Relaxed structures: CrAlB3

Biaxial strain was applied to CrAlB3 in the (001) plane. Positive strain is tensile. Indices refer to the conventional cell of the ordered crystal (Cm). The atoms and the rest of the lattice relaxed, so that the only stress is the imposed one.

CrAlB3 (Cm), -1% biaxial strain in the (001) plane, relaxed in PBEsol (VASP):
{"group": "Cm", "cell": {"a": 7.238, "b": 2.91, "c": 4.744, "beta": 118.29}, "sites": [["Al", "2a", 0.3471, 0, 0.5805], ["B", "2a", 0.0872, 0.5, 0.4156], ["B", "2a", 0.1952, 0.5, 0.8562], ["B", "2a", 0.3319, 0, 0.0815], ["Cr", "2a", 0.0387, 0, 0.0662]]}

CrAlB3 (Cm), -2% biaxial strain in the (001) plane, relaxed in PBEsol (VASP):
{"group": "Cm", "cell": {"a": 7.165, "b": 2.881, "c": 4.743, "beta": 117.88}, "sites": [["Al", "2a", 0.3468, 0, 0.5815], ["B", "2a", 0.0865, 0.5, 0.4149], ["B", "2a", 0.1949, 0.5, 0.8552], ["B", "2a", 0.3322, 0, 0.0817], ["Cr", "2a", 0.0395, 0, 0.0667]]}

CrAlB3 (Cm), -3% biaxial strain in the (001) plane, relaxed in PBEsol (VASP):
{"group": "Cm", "cell": {"a": 7.092, "b": 2.852, "c": 4.746, "beta": 117.48}, "sites": [["Al", "2a", 0.3466, 0, 0.5828], ["B", "2a", 0.0858, 0.5, 0.4143], ["B", "2a", 0.1946, 0.5, 0.8539], ["B", "2a", 0.3325, 0, 0.0816], ["Cr", "2a", 0.0404, 0, 0.0674]]}

CrAlB3 (Cm), -3% biaxial strain in the (001) plane, other dimensions held, relaxed in PBEsol (VASP):
{"group": "Cm", "cell": {"a": 7.092, "b": 2.852, "c": 4.714, "beta": 118.01}, "sites": [["Al", "2a", 0.3472, 0, 0.5815], ["B", "2a", 0.0869, 0.5, 0.4159], ["B", "2a", 0.1941, 0.5, 0.8544], ["B", "2a", 0.3322, 0, 0.082], ["Cr", "2a", 0.0395, 0, 0.0662]]}
